Relaxed structures: TiO2

In TiO2, every Ti atom was replaced by Si, Ge or Zr. Each began in the structure of TiO2, and the atoms and the lattice relaxed within its symmetry.

GeO2 (P3121), relaxed in PBE (CP2K):
{"group": "P3_121", "cell": {"a": 5.053, "c": 5.769}, "sites": [["Ge", "3a", 0, 0.4527, "2/3"], ["O", "6c", 0.0906, 0.696, 0.4208]]}

ZrO2 (P3121), relaxed in PBE (CP2K):
{"group": "P3_121", "cell": {"a": 6.253, "c": 6.867}, "sites": [["O", "6c", 0.2131, 0.7825, 0.4984], ["Zr", "3a", 0, 0.4987, "2/3"]]}

GeO2 (P6422), held on the lattice of TiO2, relaxed in PBE (CP2K):
{"group": "P6_422", "cell": {"a": 5.758, "c": 6.327}, "sites": [["Ge", "3c", 0, 0.5, "1/3"], ["O", "6j", 0.2093, 0.4185, 0.5]]}
